Relaxed structures: BiSbSe2Te

Biaxial strain was applied to BiSbSe2Te in the (0001) plane. Positive strain is tensile. The atoms and the rest of the lattice relaxed, so that the only stress is the imposed one.

BiSbSe2Te (R3m), -1.2% biaxial strain in the (0001) plane, relaxed in PBE+D3(BJ) (VASP):
{"group": "R3m", "cell": {"a": 4.121, "c": 29.134}, "sites": [["Bi", "3a", 0, 0, 0.5949], ["Sb", "3a", 0, 0, 0.4055], ["Se", "3a", 0, 0, 0.2069], ["Se", "3a", 0, 0, 0.7903], ["Te", "3a", 0, 0, 0.0025]]}

BiSbSe2Te (R3m), +1.2% biaxial strain in the (0001) plane, relaxed in PBE+D3(BJ) (VASP):
{"group": "R3m", "cell": {"a": 4.221, "c": 28.372}, "sites": [["Bi", "3a", 0, 0, 0.5943], ["Sb", "3a", 0, 0, 0.4061], ["Se", "3a", 0, 0, 0.2067], ["Se", "3a", 0, 0, 0.7905], ["Te", "3a", 0, 0, 0.0025]]}

BiSbSe2Te (R3m), +2.4% biaxial strain in the (0001) plane, relaxed in PBE+D3(BJ) (VASP):
{"group": "R3m", "cell": {"a": 4.272, "c": 27.978}, "sites": [["Bi", "3a", 0, 0, 0.594], ["Sb", "3a", 0, 0, 0.4064], ["Se", "3a", 0, 0, 0.2066], ["Se", "3a", 0, 0, 0.7906], ["Te", "3a", 0, 0, 0.0024]]}

BiSbSe2Te (R3m), +2.4% biaxial strain in the (0001) plane, other dimensions held, relaxed in PBE+D3(BJ) (VASP):
{"group": "R3m", "cell": {"a": 4.272, "c": 28.752}, "sites": [["Bi", "3a", 0, 0, 0.5952], ["Sb", "3a", 0, 0, 0.4052], ["Se", "3a", 0, 0, 0.2088], ["Se", "3a", 0, 0, 0.7884], ["Te", "3a", 0, 0, 0.0024]]}
